Computed properties of Cs2Te3 (Immm)

The starting structure is a calculated one from the Open Quantum Materials Database.

How was it computed?
Structure relaxed by r2SCAN in our DFT code. Also run on that structure: the hybrid HSE06 (our DFT code). Relaxed separately: PBEsol (our DFT code) and the machine-learned potential PET-MAD-S 1.6.

Computing times, on virtual CPUs of a shared AMD EPYC server
Method | k-points | One run
r2SCAN (our DFT code) | 6×6×6 | 47 s on 1 CPU
r2SCAN (VASP) | 6×6×6 | not given
PBEsol (our DFT code) | 6×6×6 | 31 s on 1 CPU
LAK (VASP) | 6×6×6 | not given
TASK (VASP) | 6×6×6 | not given
HSEsol (our DFT code) | 3×3×3 | 31 s on 1 CPU
HSE06 (our DFT code) | 3×3×3 | 37 s on 1 CPU
PET-MAD-S 1.6 | n/a | under 1 s on 1 CPU
One run is the wall time to compute the 5-atom cell from scratch, at fixed geometry with those k-points, plus any analysis of its bands, orbitals and charges, which differs between methods.

Spin-orbit coupling is left out of the properties listed below, though the crystal holds Te.

Where are the atoms?
The crystal is orthorhombic, Immm (No. 71), with a = 4.456 Å, b = 8.918 Å, c = 11.180 Å. Its sites are Te 2b (1/2, 0, 0), 4g (0, 0.239, 0); Cs 4i (0, 0, 0.2936).

What does the calculation predict?
Band gap (eV): r2SCAN gives 0.88, HSE06 gives 1.29, PBEsol gives 0.63
Formation energy (eV/atom): r2SCAN gives −0.913, PBEsol gives −0.767, PET-MAD-S 1.6 gives −0.924
Volume per atom (Å³): r2SCAN gives 44.43, PBEsol gives 41.82, PET-MAD-S 1.6 gives 43.91
Bulk modulus (GPa): PBEsol gives 18, PET-MAD-S 1.6 gives 16
Harmonic-mean electron mass (m_e): r2SCAN gives 0.270, PBEsol gives 0.236
Harmonic-mean hole mass (m_e): r2SCAN gives 1.41, PBEsol gives 1.24
Shear modulus (GPa): PBEsol gives 10, PET-MAD-S 1.6 gives 9
Debye temperature from elasticity (K): PBEsol gives 133, PET-MAD-S 1.6 gives 125
Highest TO phonon at Γ (cm⁻¹): PBEsol gives 137, PET-MAD-S 1.6 gives 120

In r2SCAN the gap is direct; the valence edge is mainly Te p; the conduction edge is mainly Te p.

What is known of its stability?
At 0 K, PBEsol finds no imaginary vibration at the zone centre, though PET-MAD-S 1.6 finds it unstable, with imaginary vibration at the zone centre (down to 37i cm⁻¹).